Relaxed structures: In2S2Se

In In2S2Se, one In atom in 12 was replaced by Hg or Pb. All runs used one cell of 30 atoms, in which the atoms and the lattice relaxed.

In2S2Se (C2/c), relaxed in r2SCAN:
{"group": "C2/c", "cell": {"a": 11.652, "b": 6.695, "c": 7.247, "beta": 123.99}, "sites": [["In", "8f", 0.1084, 0.2414, 0.063], ["S", "8f", 0.1487, 0.1014, 0.7506], ["Se", "4e", 0, 0.4456, 0.25]]}

Hg substituting for In in In2S2Se (C2/c), 1 in 12, relaxed in r2SCAN (doubtful: the cells may differ in a second way, such as a distortion that only some of them made, so their differences needn't come from the stated change):
30
Lattice="-3.9542 -0.0116 6.0457 7.6924 -0.0046 5.9061 5.829 10.1182 -0.0852" pbc="T T T"
In 1.015 1.582 0.35
S 3.115 2.683 1.389
Se 4.817 6.369 1.355
S 6.607 9.4 1.374
In 2.87 4.955 2.546
In 4.854 8.521 3.242
In 4.819 1.725 3.28
S 1.156 4.045 4.444
S 4.594 4.051 4.405
Se 2.853 7.114 4.384
S 6.849 7.508 4.409
S -1.222 0.709 4.502
Se 2.929 0.361 4.555
In 6.67 5.189 5.426
In 0.896 1.753 5.528
In 2.893 4.982 6.313
Hg 8.725 8.369 7.184
Se 6.71 3.004 7.334
S 8.453 5.919 7.333
S 10.907 9.519 7.318
S 4.967 6.054 7.38
Se 6.554 9.747 7.388
S 2.608 2.676 7.456
In 4.728 1.693 8.56
In 4.663 8.294 8.717
In 6.773 5.12 9.221
S 2.996 0.654 10.399
Se 4.749 3.754 10.412
S 6.453 7.331 10.39
In 8.507 8.448 11.404

Hg substituting for In in In2S2Se (C2/c), 1 in 12, relaxed in PBEsol (doubtful: the cells may differ in a second way, such as a distortion that only some of them made, so their differences needn't come from the stated change):
30
Lattice="-3.9517 -0.0037 6.0028 7.6676 0.003 5.8512 5.8153 10.0282 -0.0781" pbc="T T T"
In 1.017 1.573 0.361
S 3.119 2.644 1.392
Se 4.808 6.331 1.356
S 6.573 9.305 1.365
In 2.844 4.921 2.502
In 4.844 8.44 3.245
In 4.805 1.706 3.29
S 1.16 4.018 4.415
S 4.562 4.03 4.373
Se 2.843 7.029 4.361
S 6.855 7.473 4.418
S -1.238 0.714 4.463
Se 2.922 0.313 4.553
In 6.646 5.141 5.371
In 0.884 1.73 5.481
In 2.879 4.942 6.285
Hg 8.705 8.334 6.938
Se 6.695 3.015 7.28
S 8.4 5.901 7.275
S 4.958 5.997 7.338
S 10.891 9.431 7.256
Se 6.535 9.686 7.343
S 2.576 2.649 7.403
In 4.705 1.684 8.466
In 4.633 8.228 8.621
In 6.751 5.102 9.18
S 2.997 0.674 10.319
Se 4.731 3.719 10.337
S 6.388 7.296 10.356
In 8.481 8.388 11.295

Pb substituting for In in In2S2Se (C2/c), 1 in 12, relaxed in r2SCAN:
30
Lattice="-3.9893 0.0037 6.1025 7.7241 0.0115 5.9376 5.8635 10.1102 -0.0717" pbc="T T T"
In 1.036 1.612 0.38
Se 4.832 6.387 1.42
S 6.63 9.41 1.414
S 3.119 2.704 1.467
In 2.863 4.978 2.626
In 4.88 1.761 3.347
In 4.879 8.518 3.321
S 6.927 7.387 4.375
Se 2.822 0.43 4.452
S 4.594 4.048 4.486
S 1.139 4.054 4.545
Se 2.88 7.107 4.474
S -1.24 0.703 4.584
In 6.682 5.1 5.563
In 0.846 1.775 5.677
In 2.865 5.01 6.408
Pb 8.752 8.394 6.366
S 10.987 9.538 7.435
S 2.614 2.7 7.548
Se 6.734 2.997 7.456
S 8.449 5.913 7.467
S 4.982 6.049 7.473
Se 6.624 9.816 7.529
In 4.725 1.685 8.67
In 4.688 8.333 8.659
In 6.77 5.094 9.351
S 6.54 7.424 10.405
S 3 0.702 10.534
Se 4.746 3.759 10.529
In 8.612 8.493 11.567

Pb substituting for In in In2S2Se (C2/c), 1 in 12, relaxed in PBEsol:
30
Lattice="-3.9758 0.006 6.0585 7.6951 0.0115 5.893 5.8404 10.058 -0.0695" pbc="T T T"
In 1.034 1.6 0.394
Se 4.814 6.371 1.417
S 6.585 9.35 1.405
S 3.123 2.672 1.461
In 2.846 4.947 2.588
In 4.867 1.755 3.345
In 4.858 8.478 3.316
S 6.915 7.361 4.347
Se 2.807 0.412 4.409
Se 2.869 7.054 4.445
S -1.249 0.71 4.549
S 1.146 4.046 4.513
S 4.559 4.038 4.458
In 6.653 5.078 5.503
In 0.842 1.768 5.621
Pb 8.719 8.348 6.324
In 2.853 4.985 6.381
Se 6.712 3.002 7.402
S 8.402 5.877 7.408
S 4.976 6.006 7.424
S 10.952 9.481 7.374
S 2.589 2.678 7.495
Se 6.603 9.78 7.476
In 4.706 1.677 8.588
In 4.666 8.289 8.572
In 6.743 5.074 9.303
S 6.499 7.402 10.331
S 3.002 0.713 10.459
Se 4.728 3.727 10.457
In 8.575 8.454 11.467

Pb substituting for In in In2S2Se (C2/c), 1 in 12, relaxed in HSE06:
30
Lattice="-3.9801 0.0044 6.0816 7.7118 0.0079 5.9209 5.8491 10.0776 -0.0709" pbc="T T T"
In 1.039 1.604 0.397
Se 4.825 6.376 1.415
S 6.61 9.37 1.407
S 3.121 2.696 1.46
In 2.851 4.966 2.591
In 4.866 8.492 3.319
In 4.882 1.766 3.354
Se 2.829 0.412 4.435
S 6.912 7.371 4.366
S 1.148 4.04 4.527
S 4.582 4.045 4.466
Se 2.872 7.072 4.457
S -1.241 0.702 4.569
In 6.67 5.084 5.531
In 0.845 1.765 5.641
In 2.86 4.991 6.399
Pb 8.722 8.376 6.355
Se 6.729 2.999 7.437
S 8.425 5.908 7.441
S 10.958 9.493 7.417
S 2.61 2.68 7.518
S 4.976 6.018 7.451
Se 6.616 9.797 7.523
In 4.721 1.676 8.63
In 4.678 8.295 8.617
In 6.764 5.073 9.342
S 6.511 7.387 10.391
S 3.004 0.704 10.509
Se 4.738 3.732 10.497
In 8.591 8.46 11.511
